Relaxed structures from a DFT study of S on O's site in Ga2O3 (C2/m)

They can include metastable forms and reference structures, such as a clean host or a free molecule. Learned potentials proposed many of the starting structures, and made any amorphous part.

A periodic cell (Ga32O47S), relaxed in r2SCAN:
80
Lattice="7.5168 1.5199 -5.6385 -6.1282 7.5993 -0.0024 4.7396 7.5993 5.6432" pbc="T T T"
O 3.424 6.094 -5.283
Ga 5.269 3.051 -4.592
Ga 5.331 6.064 -4.616
O 7.178 3.078 -4.334
O 1.051 7.555 -4.331
Ga 1.981 9.116 -4.268
Ga 8.246 4.542 -3.964
Ga 2.118 6.091 -3.949
O 5.063 7.569 -3.468
O 4.969 1.519 -3.442
O 4.928 4.564 -3.436
S 2.981 9.118 -2.332
O 2.576 3.023 -2.217
O 2.57 6.026 -2.173
O 8.683 7.619 -2.2
O 2.559 12.206 -2.189
Ga 5.409 4.572 -1.667
Ga -0.691 6.065 -1.671
Ga 5.392 7.603 -1.656
Ga -0.68 9.114 -1.674
Ga 5.393 10.643 -1.658
O 0.297 4.54 -1.373
O 6.41 6.086 -1.362
O 0.313 7.586 -1.395
O 6.397 9.123 -1.361
O 0.295 10.652 -1.396
O 6.409 12.161 -1.36
Ga 2.232 1.501 -1.092
Ga 2.201 4.512 -1.033
Ga 8.32 6.113 -1.044
Ga 8.307 9.128 -1.044
Ga 2.168 10.739 -0.951
Ga 2.182 7.497 -0.939
O -2.022 6.07 -0.375
O -2.016 9.111 -0.383
O 4.073 13.693 -0.352
O 4.091 4.541 -0.344
O 4.121 7.547 -0.271
O 10.206 9.124 -0.35
O 4.119 10.699 -0.275
O -4.066 7.593 0.242
O 8.146 7.614 0.349
O 2.049 3.003 0.351
O 2.025 6.033 0.384
O 2.028 9.123 0.383
O 8.143 10.638 0.359
O 2.031 12.197 0.378
Ga -2.187 7.594 1.02
Ga -2.178 10.641 1.025
Ga 3.884 15.191 1.044
Ga 3.925 6.064 1.076
Ga 3.909 9.127 1.074
Ga 3.939 12.175 1.072
O -0.274 7.593 1.336
O -0.27 10.652 1.346
O -0.279 4.525 1.36
O 5.825 6.074 1.4
O 5.812 9.127 1.392
O 5.84 12.182 1.407
Ga 6.806 7.604 1.643
Ga 0.671 6.059 1.678
Ga 0.686 9.12 1.684
Ga 6.808 10.647 1.663
Ga 0.7 12.167 1.68
O 3.567 4.548 2.214
O 3.524 7.596 2.215
O -2.452 9.14 2.169
O 3.548 10.648 2.23
O 3.545 13.68 2.212
O 1.176 12.148 3.442
O 1.207 15.188 3.388
O 1.154 9.125 3.452
Ga 4.012 7.596 3.969
Ga 4.033 10.622 3.997
Ga -2.1 12.162 3.991
O 5.041 9.1 4.257
O -1.091 13.688 4.252
Ga 0.793 10.645 4.606
Ga 0.838 13.676 4.558
O 2.682 10.638 5.286

A periodic cell (Ga32O47S, charge +2), relaxed in r2SCAN:
80
Lattice="7.5168 1.5199 -5.6385 -6.1282 7.5993 -0.0024 4.7396 7.5993 5.6432" pbc="T T T"
O 3.458 6.127 -5.234
Ga 5.353 5.926 -4.753
Ga 5.261 3.014 -4.588
Ga 1.917 9.087 -4.46
O 7.173 3.058 -4.281
O 1.022 7.523 -4.323
Ga 8.232 4.541 -3.955
Ga 2.097 6.062 -3.942
O 4.935 4.571 -3.451
O 4.94 1.507 -3.437
O 4.499 8.073 -3.073
S 3.112 8.874 -2.57
O 2.571 3.021 -2.23
O 2.549 5.989 -2.167
O 8.703 7.611 -2.196
O 2.568 12.158 -2.178
Ga 5.428 4.548 -1.678
Ga -0.67 9.116 -1.688
Ga 5.426 10.688 -1.659
Ga -0.705 6.061 -1.626
O 0.373 10.627 -1.454
O 6.423 6.09 -1.426
O 0.309 7.587 -1.376
Ga 5.487 7.633 -1.441
O 6.428 12.194 -1.351
O 0.268 4.53 -1.327
O 6.44 9.169 -1.343
Ga 2.242 1.512 -1.126
Ga 2.192 4.486 -1.035
Ga 8.348 6.111 -1.048
Ga 8.352 9.135 -1.05
Ga 2.169 7.442 -0.945
Ga 2.191 10.789 -0.867
O 4.111 4.547 -0.352
O -2.001 9.15 -0.386
O 4.089 7.559 -0.252
O 10.226 9.119 -0.343
O 4.093 10.661 -0.326
O 4.073 13.67 -0.337
O -2.004 6.069 -0.22
O -4.046 7.62 0.207
O 8.146 7.604 0.341
O 2.017 9.121 0.273
O 8.155 10.647 0.345
O 2.034 3.024 0.36
O 2.02 6.023 0.387
O 2.028 12.219 0.401
Ga -2.179 7.715 0.979
Ga -2.179 10.69 1.036
Ga 3.927 6.061 1.094
Ga 3.913 9.119 1.067
Ga 3.943 12.18 1.091
Ga 3.863 15.168 1.062
O -0.257 10.656 1.333
O -0.349 4.55 1.449
O 5.83 6.088 1.391
O -0.318 7.578 1.405
O 5.815 9.104 1.39
O 5.832 12.155 1.394
Ga 0.694 9.116 1.645
Ga 6.814 10.628 1.644
Ga 0.687 6.059 1.689
Ga 6.837 7.6 1.668
Ga 0.692 12.177 1.71
O 3.574 4.568 2.236
O 3.481 7.604 2.198
O -2.479 9.192 2.179
O 3.533 10.632 2.2
O 3.538 13.668 2.253
O 1.174 9.118 3.413
O 1.265 15.174 3.4
O 1.2 12.161 3.471
Ga 3.992 7.6 3.936
Ga 4.054 10.602 3.953
Ga -2.093 12.192 4.015
O 5.045 9.082 4.269
O -1.085 13.718 4.285
Ga 0.799 10.62 4.571
Ga 0.841 13.683 4.567
O 2.692 10.588 5.242

A periodic cell (Ga32O47S, charge +4), relaxed in r2SCAN:
80
Lattice="7.5168 1.5199 -5.6385 -6.1282 7.5993 -0.0024 4.7396 7.5993 5.6432" pbc="T T T"
O 3.503 6.09 -5.289
Ga 1.621 9.278 -5.289
Ga 5.424 5.927 -4.781
Ga 5.265 3.049 -4.504
O 7.177 3.051 -4.21
Ga 8.261 4.506 -3.926
Ga 2.31 5.959 -3.888
O 1.864 7.901 -3.851
O 4.965 1.499 -3.394
O 4.877 4.618 -3.446
O 4.374 8.024 -3.173
S 2.899 8.665 -2.871
O 2.529 3.007 -2.246
O 8.784 7.677 -2.152
O 2.586 5.941 -2.105
O 2.58 12.188 -2.142
Ga 5.395 4.592 -1.672
Ga 5.394 10.722 -1.693
Ga -0.649 6.055 -1.582
Ga -0.607 9.124 -1.648
Ga 5.447 13.713 -1.57
Ga 5.395 7.628 -1.537
O 6.404 6.131 -1.429
O 0.349 7.586 -1.357
O 6.35 9.163 -1.408
O 0.342 10.686 -1.44
O 0.256 4.482 -1.322
O 6.449 12.184 -1.349
Ga 2.352 1.495 -1.167
Ga 8.341 6.138 -1.056
Ga 2.163 4.448 -0.993
Ga 8.196 9.155 -1.047
Ga 2.177 7.433 -0.9
Ga 2.119 10.849 -0.834
O -1.957 9.155 -0.378
O 4.033 10.634 -0.406
O 4.102 4.53 -0.323
O 4.051 7.578 -0.306
O 4.098 13.737 -0.263
O -1.98 6.074 -0.221
O 10.467 9.031 -0.161
O -4.031 7.659 0.149
O 1.992 9.154 0.246
O 8.073 7.651 0.324
O 8.18 10.582 0.347
O 2.037 2.993 0.353
O 1.998 5.99 0.399
O 2.038 12.278 0.438
Ga 3.897 6.015 1.041
Ga -2.189 7.725 0.974
Ga 3.892 9.154 0.984
Ga -2.176 10.68 1.063
Ga 3.967 12.211 1.111
Ga 3.674 15.195 1.109
O 5.77 6.077 1.422
O -0.329 7.571 1.45
O 5.769 9.12 1.362
O -0.255 10.632 1.375
O 5.881 12.2 1.36
O -0.317 4.54 1.491
Ga 6.793 10.618 1.624
Ga 0.697 6.061 1.726
Ga 6.737 7.601 1.655
Ga 0.71 9.096 1.662
Ga 0.66 12.177 1.711
O 3.391 7.605 2.063
O -2.558 9.177 2.175
O 3.582 10.641 2.184
O 3.59 4.578 2.288
O 3.68 13.726 2.269
O 1.286 15.159 3.341
O 1.244 9.079 3.441
O 1.203 12.173 3.459
Ga 3.751 7.514 3.771
Ga 4.067 10.542 3.952
O 4.967 8.925 4.302
O -1.139 13.798 4.465
Ga 0.833 10.624 4.564
Ga 0.9 13.693 4.552
O 2.714 10.554 5.252

A periodic cell (Ga32O47S, charge +1, atomic moments summing to 0.8 μB), relaxed in r2SCAN:
80
Lattice="7.5168 1.5199 -5.6385 -6.1282 7.5993 -0.0024 4.7396 7.5993 5.6432" pbc="T T T"
O 3.428 6.11 -5.282
Ga 5.259 3.059 -4.59
Ga 5.312 6.072 -4.61
Ga 1.932 9.125 -4.425
O 7.164 3.094 -4.33
O 1.045 7.552 -4.322
Ga 8.227 4.562 -3.963
Ga 2.116 6.084 -3.954
O 4.97 1.525 -3.434
O 4.923 4.574 -3.429
O 4.993 7.619 -3.43
S 2.903 9.124 -2.423
O 2.59 3.02 -2.217
O 2.569 6.027 -2.174
O 8.704 7.62 -2.195
O 2.57 12.208 -2.192
Ga 5.419 4.556 -1.665
Ga -0.672 6.066 -1.658
Ga -0.68 9.117 -1.667
Ga 5.446 7.587 -1.632
Ga 5.456 10.657 -1.624
O 0.305 4.535 -1.363
O 6.43 6.067 -1.363
O 0.341 7.6 -1.394
O 6.425 9.119 -1.357
O 0.331 10.639 -1.4
O 6.433 12.181 -1.366
Ga 2.236 1.501 -1.107
Ga 2.209 4.502 -1.035
Ga 8.339 6.115 -1.039
Ga 8.336 9.133 -1.042
Ga 2.199 7.457 -0.917
Ga 2.195 10.783 -0.93
O -2.008 6.075 -0.357
O -2.008 9.116 -0.359
O 4.099 4.532 -0.344
O 4.119 7.558 -0.306
O 10.225 9.127 -0.345
O 4.123 10.681 -0.304
O 4.081 13.684 -0.341
O -4.05 7.596 0.219
O 8.154 7.612 0.346
O 2.041 9.123 0.324
O 2.044 2.997 0.362
O 2.033 6.013 0.392
O 8.147 10.643 0.351
O 2.034 12.202 0.396
Ga -2.169 7.594 0.997
Ga -2.201 10.633 1.038
Ga 3.932 6.05 1.073
Ga 3.928 9.127 1.057
Ga 3.941 12.176 1.085
Ga 3.877 15.188 1.056
O -0.268 7.595 1.341
O -0.306 4.551 1.385
O 5.824 6.074 1.395
O 5.822 9.122 1.385
O -0.288 10.625 1.354
O 5.842 12.174 1.401
Ga 6.816 7.599 1.641
Ga 0.686 6.064 1.689
Ga 0.717 9.114 1.666
Ga 6.817 10.643 1.663
Ga 0.682 12.155 1.681
O 3.576 4.538 2.222
O 3.514 7.597 2.185
O -2.531 9.087 2.216
O 3.552 10.636 2.22
O 3.557 13.68 2.229
O 1.173 9.125 3.438
O 1.184 12.149 3.436
O 1.227 15.19 3.381
Ga 3.999 7.6 3.938
Ga 4.034 10.621 3.994
Ga -2.096 12.175 4.001
O 5.04 9.093 4.26
O -1.09 13.704 4.258
Ga 0.848 13.677 4.539
Ga 0.814 10.647 4.599
O 2.686 10.646 5.287

A periodic cell (Ga32O47S, charge +3, atomic moments summing to 0.7 μB), relaxed in r2SCAN:
80
Lattice="7.5168 1.5199 -5.6385 -6.1282 7.5993 -0.0024 4.7396 7.5993 5.6432" pbc="T T T"
O 3.476 6.136 -5.244
Ga 1.669 9.128 -5.08
Ga 5.388 5.925 -4.767
Ga 5.254 3.035 -4.532
O 7.165 3.024 -4.229
O 1.068 7.606 -4.216
Ga 2.11 6.085 -3.958
Ga 8.243 4.493 -3.937
O 4.901 1.512 -3.416
O 4.917 4.601 -3.442
O 4.471 8.092 -3.064
S 3.05 8.797 -2.758
O 2.539 3.018 -2.228
O 2.546 6.001 -2.174
O 8.76 7.627 -2.177
O 2.578 12.151 -2.157
Ga 5.422 4.574 -1.676
Ga -0.636 9.122 -1.689
Ga 5.451 10.698 -1.669
Ga -0.66 6.052 -1.602
Ga 5.447 13.726 -1.591
O 6.445 6.097 -1.41
O 0.325 7.592 -1.353
Ga 5.502 7.629 -1.432
O 6.446 9.166 -1.356
O 0.35 10.657 -1.435
O 6.448 12.199 -1.35
O 0.275 4.498 -1.317
Ga 2.296 1.5 -1.139
Ga 2.189 4.488 -1.026
Ga 8.381 6.117 -1.043
Ga 8.346 9.134 -1.018
Ga 2.179 7.454 -0.935
Ga 2.143 10.811 -0.84
O -1.975 9.157 -0.387
O 4.068 10.607 -0.394
O 4.11 4.549 -0.343
O 4.083 7.56 -0.289
O 10.319 9.109 -0.291
O 4.103 13.674 -0.298
O -1.976 6.073 -0.215
O -4.027 7.617 0.19
O 8.17 7.613 0.342
O 2.007 9.134 0.257
O 8.169 10.631 0.349
O 2.044 3.01 0.366
O 2.013 6.012 0.382
O 2.042 12.225 0.436
Ga -2.148 7.731 0.946
Ga 3.921 9.133 1.002
Ga 3.924 6.038 1.054
Ga -2.18 10.684 1.053
Ga 3.953 12.182 1.118
Ga 3.873 15.159 1.13
O 5.816 6.095 1.409
O -0.311 7.566 1.44
O 5.813 9.1 1.39
O -0.257 10.634 1.361
O 5.846 12.167 1.37
O -0.325 4.528 1.471
Ga 6.811 10.632 1.639
Ga 0.701 6.043 1.708
Ga 6.845 7.6 1.656
Ga 0.715 9.098 1.661
Ga 0.671 12.175 1.713
O 3.42 7.608 2.098
O -2.516 9.166 2.186
O 3.586 10.608 2.201
O 3.608 4.581 2.264
O 3.562 13.659 2.286
O 1.222 9.1 3.43
O 1.283 15.167 3.381
O 1.187 12.163 3.47
Ga 3.864 7.586 3.805
Ga 4.081 10.561 3.969
O 5.012 8.977 4.359
O -1.121 13.8 4.387
Ga 0.82 10.617 4.573
Ga 0.892 13.685 4.558
O 2.706 10.581 5.242

A periodic cell (Ga32O47S, charge +6), relaxed in r2SCAN:
80
Lattice="7.5168 1.5199 -5.6385 -6.1282 7.5993 -0.0024 4.7396 7.5993 5.6432" pbc="T T T"
O 3.426 6.192 -5.265
Ga 1.386 9.15 -5.148
Ga 5.34 6.013 -4.693
Ga 5.195 3.127 -4.507
O 7.096 3.046 -4.162
O 0.986 7.682 -4.103
Ga 8.172 4.518 -3.953
Ga 2.037 6.165 -3.983
O 4.789 1.533 -3.469
O 4.836 4.68 -3.413
S 3.801 9.138 -3.386
O 4.758 7.921 -3.3
O 4.797 10.332 -3.324
O 2.581 3.08 -2.223
O 2.388 6.164 -2.163
O 2.595 12.142 -2.188
O 8.877 7.612 -2.083
Ga -0.655 9.199 -1.823
Ga 5.437 4.611 -1.689
Ga -0.651 5.909 -1.744
Ga 5.4 13.707 -1.603
Ga 5.514 7.612 -1.482
Ga 5.506 10.674 -1.5
O 6.47 6.099 -1.388
O 0.315 10.675 -1.427
O 6.449 12.194 -1.421
O 0.286 4.419 -1.332
O 6.469 9.142 -1.321
O 0.079 7.576 -1.169
Ga 2.228 1.621 -1.127
Ga 2.184 4.553 -1.064
Ga 8.377 6.089 -0.992
Ga 8.352 9.122 -0.958
Ga 2.127 10.812 -0.902
Ga 2.068 7.442 -0.817
O 4.102 4.585 -0.374
O -2.003 6.025 -0.353
O 4.032 7.616 -0.404
O -1.996 9.185 -0.389
O 4.048 10.594 -0.381
O 10.343 9.12 -0.283
O 4.095 13.64 -0.283
O 1.982 9.123 0.165
Ga -1.362 7.615 0.339
O 8.14 10.659 0.348
O 2.06 2.951 0.392
O 2.014 5.967 0.4
O 8.146 7.605 0.393
O 2.004 12.176 0.42
O -4.137 7.615 0.777
Ga 3.952 6.043 1.015
Ga 3.973 9.124 0.969
Ga -2.174 10.733 0.959
Ga 3.917 12.139 1.106
Ga 3.838 15.136 1.113
O -0.311 10.548 1.4
O 5.822 12.198 1.375
O -0.332 4.586 1.475
O 5.813 6.114 1.458
O 5.83 9.109 1.462
O -0.111 7.583 1.61
Ga 0.882 9.157 1.741
Ga 6.799 10.671 1.654
Ga 0.614 12.142 1.673
Ga 0.821 5.983 1.831
Ga 6.86 7.61 1.753
O 3.403 7.603 2.028
O 3.611 4.548 2.231
O 3.55 10.56 2.205
O 3.464 13.634 2.234
O 1.172 12.104 3.421
O 1.335 9.092 3.499
O 1.159 15.188 3.59
Ga 3.797 7.555 3.744
Ga 4.011 10.507 3.993
O 4.99 8.923 4.443
O -1.162 13.807 4.444
Ga 0.816 13.564 4.511
Ga 0.824 10.609 4.597
O 2.688 10.64 5.306

A periodic cell (Ga32O47S, charge +5, atomic moments summing to 0.8 μB), relaxed in r2SCAN:
80
Lattice="7.5168 1.5199 -5.6385 -6.1282 7.5993 -0.0024 4.7396 7.5993 5.6432" pbc="T T T"
O 3.466 6.144 -5.264
Ga 1.586 9.139 -5.146
Ga 5.365 5.923 -4.75
Ga 5.255 3.049 -4.524
O 7.178 3.02 -4.188
O 1.075 7.664 -4.169
Ga 2.1 6.14 -3.965
Ga 8.215 4.517 -3.931
O 4.863 1.52 -3.425
O 4.881 4.61 -3.442
O 4.646 7.935 -3.212
O 4.669 10.34 -3.215
S 3.679 9.145 -3.008
O 2.567 3.032 -2.193
O 2.501 6.13 -2.16
O 2.589 12.131 -2.152
O 8.811 7.622 -2.143
Ga 5.445 4.594 -1.708
Ga -0.621 6.009 -1.672
Ga -0.631 9.147 -1.734
Ga 5.419 13.716 -1.614
O 6.478 6.087 -1.397
Ga 5.525 7.597 -1.422
O 6.47 9.139 -1.354
O 0.319 10.671 -1.403
Ga 5.519 10.685 -1.413
O 6.459 12.2 -1.417
O 0.303 4.475 -1.318
O 0.263 7.597 -1.306
Ga 2.257 1.529 -1.092
Ga 2.194 4.537 -1.066
Ga 8.401 6.108 -1.004
Ga 8.372 9.125 -0.983
Ga 2.091 7.435 -0.825
Ga 2.109 10.829 -0.829
O 4.108 4.616 -0.393
O 4.03 7.632 -0.37
O -1.964 6.008 -0.318
O 10.354 9.118 -0.282
O -1.96 9.184 -0.338
O 4.047 10.627 -0.326
O 4.114 13.655 -0.292
O 1.987 9.136 0.22
O -4.023 7.604 0.31
O 8.165 10.639 0.343
O 2.08 2.985 0.409
O 2.003 5.986 0.415
O 8.185 7.614 0.367
O 2.018 12.215 0.456
Ga -1.929 7.6 0.663
Ga -2.16 10.792 0.915
Ga 3.931 6.066 1.039
Ga 3.945 9.149 1.019
Ga 3.949 12.174 1.142
Ga 3.897 15.16 1.129
O 5.809 6.126 1.406
O 5.837 9.116 1.402
O -0.326 10.599 1.408
O 5.863 12.186 1.379
O -0.342 4.549 1.479
O -0.279 7.58 1.478
Ga 6.872 7.614 1.698
Ga 0.752 9.119 1.687
Ga 6.837 10.653 1.673
Ga 0.629 12.177 1.709
Ga 0.717 6.027 1.769
O 3.411 7.618 2.061
O 3.612 4.562 2.227
O 3.579 10.601 2.226
O 3.545 13.663 2.263
O 1.256 9.087 3.443
O 1.169 12.147 3.452
O 1.25 15.181 3.464
Ga 3.839 7.578 3.771
Ga 4.076 10.546 3.989
O 5.008 8.953 4.389
O -1.147 13.794 4.379
Ga 0.844 10.612 4.573
Ga 0.841 13.644 4.554
O 2.715 10.58 5.264

A periodic cell (Ga32O47S), relaxed in r2SCAN:
80
Lattice="7.5168 1.5199 -5.6385 -6.1282 7.5993 -0.0024 4.7396 7.5993 5.6432" pbc="T T T"
O 3.435 6.043 -5.308
Ga 5.247 3.072 -4.604
Ga 5.332 6.078 -4.607
O 7.103 3.122 -4.213
O 0.969 7.506 -4.21
Ga 2.128 6.092 -3.99
Ga 1.656 9.113 -3.699
O 5.031 1.517 -3.435
O 4.881 4.585 -3.438
O 5.071 7.565 -3.412
O 2.609 3.073 -2.243
O 2.579 6.11 -2.206
O 8.713 7.584 -2.216
O 2.601 12.13 -2.224
O 2.532 9.12 -2.113
Ga 5.429 4.556 -1.69
Ga -0.682 6.082 -1.697
Ga 5.451 7.578 -1.631
Ga -0.713 9.123 -1.633
Ga 5.448 10.637 -1.637
O 0.319 4.565 -1.412
O 6.448 6.053 -1.366
O 0.308 7.608 -1.394
O 6.442 9.109 -1.369
O 0.312 10.639 -1.403
O 6.427 12.168 -1.358
Ga 2.21 1.582 -1.13
Ga 2.226 4.584 -1.058
Ga 8.346 6.057 -1.082
Ga 8.349 9.107 -1.068
Ga 2.213 7.59 -0.99
Ga 2.218 10.656 -1
O 4.112 4.572 -0.366
O -1.992 6.053 -0.375
O -2.02 9.15 -0.358
O 4.079 13.664 -0.369
O 4.112 7.603 -0.335
O 10.225 9.115 -0.349
O 4.111 10.638 -0.34
O 2.05 3.086 0.322
O 2.051 6.084 0.346
O 8.152 7.601 0.327
O 8.149 10.622 0.345
O 2.044 12.16 0.33
O 2.048 9.126 0.388
S -4.229 7.596 0.463
Ga -2.193 10.645 1.026
Ga 3.931 12.165 1.043
Ga 3.855 15.16 1.03
Ga 3.934 6.082 1.055
Ga -2.092 7.594 1.113
Ga 3.923 9.123 1.071
O -0.277 10.652 1.346
O -0.269 4.535 1.359
O 5.84 6.081 1.368
O -0.221 7.598 1.356
O 5.829 9.132 1.371
O 5.833 12.181 1.379
Ga 0.74 3.019 1.641
Ga 6.821 7.609 1.635
Ga 6.81 10.658 1.645
Ga 0.715 12.166 1.63
Ga 0.723 6.05 1.654
Ga 0.717 9.143 1.682
O 3.549 4.553 2.184
O 3.565 7.598 2.213
O -2.447 9.151 2.223
O 3.548 10.658 2.194
O 3.478 13.653 2.203
O 1.182 9.122 3.447
O 1.195 12.125 3.401
O 1.223 15.215 3.38
Ga 4.059 7.602 3.99
Ga 4.012 10.669 3.968
Ga -2.112 12.146 3.955
O 5.021 9.161 4.189
O -1.097 13.65 4.186
Ga 0.846 13.63 4.503
Ga 0.807 10.635 4.595
O 2.693 10.644 5.281

A periodic cell (Ga32O47S, charge +2), relaxed in r2SCAN:
80
Lattice="7.5168 1.5199 -5.6385 -6.1282 7.5993 -0.0024 4.7396 7.5993 5.6432" pbc="T T T"
O 3.506 6.02 -5.351
Ga 5.278 3.108 -4.693
Ga 5.376 6.056 -4.63
O 1.773 7.97 -4.38
O 7.126 3.098 -4.274
Ga 8.244 4.514 -3.981
Ga 2.31 6.132 -3.963
O 4.882 4.555 -3.465
O 5.246 1.44 -3.426
O 5.033 7.494 -3.389
Ga 1.083 9.285 -3.112
O 2.647 3.066 -2.248
O 2.573 6.148 -2.172
O 8.677 7.575 -2.201
O 2.555 12.102 -2.196
O 2.576 9.175 -2.071
Ga 5.398 4.494 -1.707
Ga -0.62 6.112 -1.672
Ga 5.448 7.532 -1.606
Ga 5.443 10.623 -1.626
O 0.345 7.704 -1.514
Ga -0.965 9.041 -1.513
O 0.245 10.492 -1.5
O 0.343 4.579 -1.404
O 6.414 5.987 -1.355
O 6.418 9.084 -1.397
O 6.439 12.154 -1.395
Ga 2.086 1.616 -1.159
Ga 8.307 6.036 -1.095
Ga 8.305 9.109 -1.083
Ga 2.237 4.59 -1.05
Ga 2.272 7.632 -0.946
Ga 2.276 10.665 -0.913
O 4.096 4.522 -0.364
O -1.976 6.094 -0.388
O 4.098 13.711 -0.366
O 4.129 7.609 -0.301
O -2.251 8.989 -0.265
O 10.217 9.07 -0.342
O 4.151 10.682 -0.298
O 2.014 3.04 0.315
O 2.047 6.099 0.346
O 8.082 7.599 0.338
O 8.174 10.593 0.342
O 2.058 9.149 0.43
O 2.057 12.179 0.352
S -4.479 7.397 0.589
Ga 3.747 15.176 0.918
Ga 4 12.202 1.045
Ga 3.921 6.077 1.068
Ga 3.936 9.147 1.111
Ga -2.256 10.628 1.077
Ga -2.145 7.523 1.217
O -0.25 7.583 1.305
O -0.317 10.623 1.279
O -0.257 4.526 1.361
O 5.814 6.076 1.381
O 5.834 9.182 1.392
O 5.919 12.289 1.371
Ga 6.832 10.711 1.634
Ga 0.673 12.146 1.607
Ga 0.722 6.048 1.66
Ga 6.754 7.622 1.655
Ga 0.686 9.125 1.681
O 3.503 4.544 2.19
O 3.554 7.603 2.215
O -2.504 9.11 2.239
O 3.586 10.717 2.191
O 3.712 13.763 2.169
O 1.178 9.111 3.438
O 1.224 12.126 3.356
O 1.218 15.254 3.402
Ga -2.092 12.134 3.944
Ga 4.042 7.568 3.98
Ga 4.024 10.698 3.953
O 4.974 9.148 4.187
O -1.083 13.637 4.164
Ga 0.885 13.622 4.463
Ga 0.816 10.641 4.558
O 2.708 10.641 5.249

A periodic cell (Ga32O47S, charge +4), relaxed in r2SCAN:
80
Lattice="7.5168 1.5199 -5.6385 -6.1282 7.5993 -0.0024 4.7396 7.5993 5.6432" pbc="T T T"
O 3.471 6.113 -5.358
Ga 5.266 3.1 -4.743
Ga 5.36 6.001 -4.739
O 7.174 3.009 -4.36
O 0.94 7.621 -4.293
Ga 8.18 4.5 -4.017
Ga 2.093 6.184 -4.012
S 3.435 8.288 -3.757
O 4.939 4.582 -3.511
O 5.049 1.548 -3.412
O 4.921 7.746 -3.306
Ga 0.913 9.156 -3.269
O 2.745 8.979 -2.458
O 2.645 3.102 -2.277
O 2.53 6.11 -2.193
O 8.713 7.571 -2.196
O 2.561 12.097 -2.249
Ga 5.425 4.511 -1.746
Ga -0.673 6.131 -1.702
Ga 5.478 10.665 -1.651
Ga -0.944 9.139 -1.551
O 0.376 10.494 -1.613
O 0.319 7.737 -1.525
O 0.292 4.605 -1.376
O 6.446 6.012 -1.417
Ga 5.55 7.575 -1.421
O 6.471 9.125 -1.43
O 6.454 12.188 -1.407
Ga 2.126 1.693 -1.17
Ga 2.233 4.583 -1.071
Ga 8.352 6.048 -1.098
Ga 8.359 9.12 -1.089
Ga 2.204 7.5 -0.918
Ga 2.26 10.747 -0.939
O 4.138 4.517 -0.384
O 10.195 9.122 -0.375
O 4.124 10.624 -0.385
O 4.075 13.652 -0.38
O -2.046 6.196 -0.304
O 4.099 7.596 -0.32
O -2.213 9.075 -0.297
O 2.076 9.132 0.211
O 2.018 3.047 0.325
O 8.127 7.608 0.349
O 8.162 10.661 0.29
O 2.045 12.172 0.322
O 2.084 6.042 0.367
Ga 3.828 15.129 0.95
Ga -1.919 7.719 1.041
Ga 3.963 6.09 1.1
Ga 3.985 9.129 1.052
Ga -2.226 10.696 1.085
Ga 3.952 12.193 1.06
O -0.264 10.615 1.208
O -0.11 7.59 1.269
O -0.322 4.562 1.388
O 5.857 6.116 1.388
O 5.877 9.15 1.377
O 5.849 12.236 1.358
Ga 0.808 9.164 1.623
Ga 6.836 10.711 1.596
Ga 0.674 12.159 1.583
Ga 0.774 6.016 1.684
Ga 6.854 7.629 1.716
O 3.557 10.651 2.144
O 3.587 4.583 2.225
O 3.565 7.626 2.21
O -2.452 9.129 2.195
O 3.469 13.688 2.214
O 1.229 12.108 3.333
O 1.212 9.116 3.386
O 1.151 15.243 3.543
Ga 4.045 10.687 3.899
Ga 4.048 7.61 3.992
Ga -2.062 12.188 4
O 5.024 9.159 4.247
O -1.042 13.707 4.298
Ga 0.861 13.565 4.42
Ga 0.816 10.62 4.514
O 2.707 10.659 5.197

A periodic cell (Ga32O47S, charge +1, atomic moments summing to 0.8 μB), relaxed in r2SCAN:
80
Lattice="7.5168 1.5199 -5.6385 -6.1282 7.5993 -0.0024 4.7396 7.5993 5.6432" pbc="T T T"
O 3.446 6.07 -5.322
Ga 5.249 3.121 -4.637
Ga 5.342 6.081 -4.604
O 7.103 3.171 -4.301
O 0.997 7.483 -4.299
Ga 2.147 6.095 -3.985
Ga 1.294 9.131 -3.546
O 5.291 1.521 -3.41
O 4.874 4.6 -3.436
O 5.053 7.588 -3.431
O 2.634 3.052 -2.231
O 2.581 6.106 -2.201
O 8.71 7.589 -2.188
O 2.585 12.127 -2.222
O 2.456 9.123 -2.138
Ga 5.422 4.569 -1.687
Ga -0.662 6.072 -1.7
Ga 5.45 7.591 -1.641
Ga 5.429 10.633 -1.646
Ga -0.732 9.121 -1.543
O 0.328 4.556 -1.405
O 6.439 6.067 -1.362
O 0.306 7.605 -1.389
O 6.441 9.12 -1.386
O 0.297 10.643 -1.402
O 6.427 12.156 -1.387
Ga 2.176 1.591 -1.094
Ga 2.237 4.581 -1.056
Ga 8.34 6.05 -1.082
Ga 2.222 7.591 -0.989
Ga 8.336 9.109 -1.043
Ga 2.216 10.655 -0.998
O 4.118 4.559 -0.351
O -1.996 6.09 -0.374
O 4.079 13.654 -0.379
O 4.111 7.611 -0.345
O -2.062 9.098 -0.313
O 10.213 9.115 -0.342
O 4.105 10.633 -0.348
O 2.056 3.089 0.336
O 2.064 6.078 0.349
O 2.04 12.161 0.332
O 8.16 7.615 0.371
O 2.056 9.13 0.384
O 8.156 10.619 0.373
S -4.338 7.624 0.586
Ga 3.938 6.082 1.05
Ga 3.932 12.157 1.042
Ga 3.871 15.122 0.999
Ga -2.024 7.564 1.086
Ga 3.93 9.12 1.067
Ga -2.207 10.652 1.054
O -0.291 10.622 1.35
O -0.269 4.563 1.366
O 5.835 6.083 1.387
O -0.185 7.603 1.362
O 5.832 9.125 1.374
O 5.843 12.183 1.375
Ga 0.73 3.035 1.647
Ga 0.697 12.154 1.616
Ga 0.758 6.053 1.675
Ga 6.815 7.604 1.669
Ga 0.756 9.144 1.701
Ga 6.801 10.655 1.662
O 3.576 4.564 2.214
O 3.555 7.592 2.208
O -2.525 9.093 2.196
O 3.554 10.654 2.192
O 3.488 13.653 2.207
O 1.19 12.116 3.383
O 1.224 15.224 3.432
O 1.199 9.12 3.467
Ga 4.024 7.611 3.983
Ga 4.013 10.668 3.966
Ga -2.073 12.17 3.985
O 5.018 9.15 4.182
O -1.055 13.699 4.238
Ga 0.894 13.609 4.49
Ga 0.806 10.638 4.588
O 2.684 10.678 5.266
